Relaxed structures: NaF

In NaF, one F atom in 16 was replaced by O, S or Cl. All runs used one cell of 32 atoms, in which the atoms and the lattice relaxed.

O substituting for F in NaF (Fm-3m), 1 in 16, spin-polarized, relaxed in PBEsol (VASP):
{"group": "Im-3m", "cell": {"a": 9.28}, "sites": [["F", "6b", 0, 0, 0.5], ["F", "24h", 0, 0.2507, 0.2507], ["Na", "8c", 0.25, 0.25, 0.25], ["Na", "12d", 0, 0.25, 0.5], ["Na", "12e", 0, 0, 0.2534], ["O", "2a", 0, 0, 0]]}

S substituting for F in NaF (Fm-3m), 1 in 16, spin-polarized, relaxed in PBEsol (VASP):
{"group": "Im-3m", "cell": {"a": 9.453}, "sites": [["F", "6b", 0, 0, 0.5], ["F", "24h", 0, 0.2549, 0.2549], ["Na", "8c", 0.25, 0.25, 0.25], ["Na", "12d", 0, 0.25, 0.5], ["Na", "12e", 0, 0, 0.2717], ["S", "2a", 0, 0, 0]]}

Cl substituting for F in NaF (Fm-3m), 1 in 16, relaxed in PBEsol (VASP):
{"group": "Im-3m", "cell": {"a": 9.415}, "sites": [["Cl", "2a", 0, 0, 0], ["F", "6b", 0, 0, 0.5], ["F", "24h", 0, 0.2539, 0.2539], ["Na", "8c", 0.25, 0.25, 0.25], ["Na", "12d", 0, 0.25, 0.5], ["Na", "12e", 0, 0, 0.2686]]}
